Relaxed structures: Ta2Cr2O11

Sheets with different numbers of (0001) layers were taken from layered Ta2Cr2O11, stacked as in the bulk. Indices refer to the conventional cell of the ordered crystal (R-3m). Each sheet stands free in vacuum, and its atoms and in-plane lattice relaxed.

Ta2Cr2O11 (R-3m), relaxed in rVV10 (our DFT code):
{"group": "R-3m", "cell": {"a": 5.596, "c": 24.108}, "sites": [["Cr", "6c", 0, 0, 0.3816], ["O", "6c", 0, 0, 0.3156], ["O", "9d", 0, 0.5, 0.5], ["O", "18h", 0.0042, 0.5021, 0.2623], ["Ta", "6c", 0, 0, 0.1237]]}

Ta2Cr2O11 (R-3m), relaxed in HSE06+D3 (VASP):
{"group": "R-3m", "cell": {"a": 5.511, "c": 24.949}, "sites": [["Cr", "6c", 0, 0, 0.387], ["O", "6c", 0, 0, 0.3246], ["O", "9d", 0, 0.5, 0.5], ["O", "18h", 0.0057, 0.5028, 0.258], ["Ta", "6c", 0, 0, 0.1256]]}

A sheet of Ta2Cr2O11 (R-3m), 1 layer, relaxed in r2SCAN+D3(BJ) (our DFT code):
15
Lattice="5.5194 0 0 -2.7597 4.78 0 0 0 21.8907" pbc="T T F"
O 0 3.187 6.551
Cr 0 3.187 8.106
O 0 1.61 8.655
O -1.365 3.975 8.655
O 1.365 3.975 8.655
Ta 0 0 9.915
O 1.38 0.797 10.945
O 4.14 0.797 10.945
O 2.76 3.187 10.945
Ta 2.76 1.593 11.975
O -1.365 2.399 13.236
O 1.365 2.399 13.236
O 0 4.763 13.236
Cr 0 3.187 13.784
O 0 3.187 15.339

A sheet of Ta2Cr2O11 (R-3m), 1 layer, relaxed in rVV10 (our DFT code):
15
Lattice="5.5863 0 0 -2.7932 4.8379 0 0 0 21.8907" pbc="T T F"
O 0 3.225 6.491
Cr 0 3.225 8.07
O 0 1.629 8.628
O -1.383 4.024 8.628
O 1.383 4.024 8.628
Ta 0 0 9.902
O 1.397 0.806 10.945
O 4.19 0.806 10.945
O 2.793 3.225 10.945
Ta 2.793 1.613 11.989
O -1.383 2.427 13.263
O 1.383 2.427 13.263
O 0 4.822 13.263
Cr 0 3.225 13.821
O 0 3.225 15.4

A sheet of Ta2Cr2O11 (R-3m), 1 layer, relaxed in r2SCAN+rVV10 (our DFT code):
15
Lattice="5.5199 0 0 -2.76 4.7804 0 0 0 21.8907" pbc="T T F"
O 0 3.187 6.554
Cr 0 3.187 8.109
O 0 1.61 8.656
O -1.366 3.975 8.656
O 1.366 3.975 8.656
Ta 0 0 9.915
O 1.38 0.797 10.945
O 4.14 0.797 10.945
O 2.76 3.187 10.945
Ta 2.76 1.593 11.976
O -1.366 2.399 13.234
O 1.366 2.399 13.234
O 0 4.764 13.234
Cr 0 3.187 13.782
O 0 3.187 15.337

A sheet of Ta2Cr2O11 (R-3m), 1 layer, relaxed in HSE06+D3 (VASP):
15
Lattice="5.5028 0 0 -2.7514 4.7655 0 0 0 21.8907" pbc="T T F"
O 0 3.177 6.559
Cr 0 3.177 8.108
O 0 1.611 8.653
O -1.356 3.96 8.653
O 1.356 3.96 8.653
Ta 0 0 9.915
O 1.376 0.794 10.945
O 4.127 0.794 10.945
O 2.751 3.177 10.945
Ta 2.751 1.589 11.976
O -1.356 2.394 13.237
O 1.356 2.394 13.237
O 0 4.743 13.237
Cr 0 3.177 13.782
O 0 3.177 15.332

A sheet of Ta2Cr2O11 (R-3m), 2 layers, relaxed in r2SCAN+D3(BJ) (our DFT code):
30
Lattice="5.5202 0 0 -2.7601 4.7807 0 0 0 29.9263" pbc="T T F"
O 0 3.187 6.504
Cr 0 3.187 8.06
O 0 1.611 8.608
O -1.365 3.975 8.608
O 1.365 3.975 8.608
Ta 0 0 9.869
O 1.381 0.797 10.897
O 4.139 0.797 10.897
O 2.76 3.186 10.897
Ta 2.76 1.594 11.926
O -1.362 2.401 13.183
O 1.362 2.401 13.183
O 0 4.76 13.183
Cr 0 3.187 13.73
O 0 0 14.631
O 0 3.187 15.296
Cr 0 0 16.196
O 1.362 0.786 16.743
O 4.158 0.786 16.743
O 2.76 3.208 16.743
Ta 2.76 1.594 18
O 2.76 0.001 19.03
O 1.381 2.39 19.03
O 4.139 2.39 19.03
Ta 0 3.187 20.057
O 0 1.576 21.318
O -1.395 3.992 21.318
O 1.395 3.992 21.318
Cr 0 0 21.866
O 0 0 23.422

A sheet of Ta2Cr2O11 (R-3m), 2 layers, relaxed in rVV10 (our DFT code):
30
Lattice="5.5882 0 0 -2.7941 4.8396 0 0 0 29.9263" pbc="T T F"
O 0 3.226 6.43
Cr 0 3.226 8.01
O 0 1.629 8.567
O -1.383 4.025 8.567
O 1.383 4.025 8.567
Ta 0 0 9.842
O 1.398 0.807 10.882
O 4.19 0.807 10.882
O 2.794 3.225 10.882
Ta 2.794 1.613 11.925
O -1.38 2.43 13.195
O 1.38 2.43 13.195
O 0 4.82 13.195
Cr 0 3.226 13.751
O 0 0 14.585
O 0 3.226 15.341
Cr 0 0 16.176
O 1.38 0.797 16.731
O 4.209 0.797 16.731
O 2.794 3.246 16.731
Ta 2.794 1.613 18.001
O 2.794 0.001 19.044
O 1.398 2.419 19.044
O 4.19 2.419 19.044
Ta 0 3.226 20.084
O 0 1.597 21.359
O -1.411 4.041 21.359
O 1.411 4.041 21.359
Cr 0 0 21.916
O 0 0 23.496

A sheet of Ta2Cr2O11 (R-3m), 2 layers, relaxed in r2SCAN+rVV10 (our DFT code):
30
Lattice="5.5232 0 0 -2.7616 4.7833 0 0 0 29.9263" pbc="T T F"
O 0 3.189 6.594
Cr 0 3.189 8.149
O 0 1.611 8.695
O -1.366 3.978 8.695
O 1.366 3.978 8.695
Ta 0 0 9.953
O 1.382 0.798 10.981
O 4.142 0.798 10.981
O 2.762 3.188 10.981
Ta 2.762 1.594 12.009
O -1.363 2.402 13.264
O 1.363 2.402 13.264
O 0 4.763 13.264
Cr 0 3.189 13.806
O 0 0 14.554
O 0 3.189 15.373
Cr 0 0 16.12
O 1.363 0.787 16.662
O 4.16 0.787 16.662
O 2.762 3.209 16.662
Ta 2.762 1.594 17.917
O 2.762 0.001 18.946
O 1.382 2.391 18.946
O 4.142 2.391 18.946
Ta 0 3.189 19.973
O 0 1.577 21.231
O -1.396 3.995 21.231
O 1.396 3.995 21.231
Cr 0 0 21.777
O 0 0 23.332
